Relaxed structures: NiB

Films of NiB with (001) faces were cut to different thicknesses. Each has the bulk's composition, and bare surfaces. The in-plane lattice was held at the bulk's, and all atoms relaxed.

The (001) surface of NiB (Cmcm), 6.0 Å film, relaxed in PBE (Quantum ESPRESSO):
8
Lattice="3.9662 -0.0021 0 -1.0959 2.7393 0 0 0 17.4723" pbc="T T F"
B -0.005 1.587 6.565
Ni 1.94 2.365 6.607
Ni 1.032 0.413 7.94
B 2.96 1.184 7.981
B -0.09 1.553 9.491
Ni 1.838 2.324 9.532
Ni 0.931 0.372 10.865
B 2.875 1.15 10.907

The (001) surface of NiB (Cmcm), 7.5 Å film, relaxed in PBE (Quantum ESPRESSO):
10
Lattice="3.9662 -0.0021 0 -1.0959 2.7393 0 0 0 18.963" pbc="T T F"
B -0.046 1.571 6.564
Ni 1.893 2.346 6.608
Ni 0.993 0.397 7.962
B 2.929 1.172 7.983
B -0.118 1.542 9.482
Ni 1.835 2.323 9.482
Ni 0.993 0.397 11.001
B 2.929 1.172 10.98
B -0.046 1.571 12.399
Ni 1.893 2.346 12.355

The (001) surface of NiB (Cmcm), 8.9 Å film, relaxed in PBE (Quantum ESPRESSO):
12
Lattice="3.9662 -0.0021 0 -1.0959 2.7393 0 0 0 20.4538" pbc="T T F"
B 0.006 1.591 6.563
Ni 1.946 2.367 6.61
Ni 1.043 0.417 7.952
B 2.978 1.191 7.984
B -0.086 1.554 9.483
Ni 1.871 2.337 9.5
Ni 0.999 0.4 10.954
B 2.957 1.183 10.971
B -0.108 1.546 12.47
Ni 1.827 2.32 12.502
Ni 0.925 0.37 13.843
B 2.864 1.146 13.891

The (001) surface of NiB (Cmcm), 10.4 Å film, relaxed in PBE (Quantum ESPRESSO):
14
Lattice="3.9662 -0.0021 0 -1.0959 2.7393 0 0 0 21.9445" pbc="T T F"
B -0.033 1.576 6.559
Ni 1.907 2.352 6.608
Ni 1.006 0.402 7.954
B 2.942 1.177 7.983
B -0.117 1.542 9.481
Ni 1.838 2.324 9.494
Ni 0.972 0.389 10.972
B 2.937 1.175 10.972
B -0.117 1.542 12.464
Ni 1.838 2.324 12.451
Ni 1.006 0.402 13.991
B 2.942 1.177 13.962
Ni 1.907 2.352 15.337
B -0.033 1.576 15.385
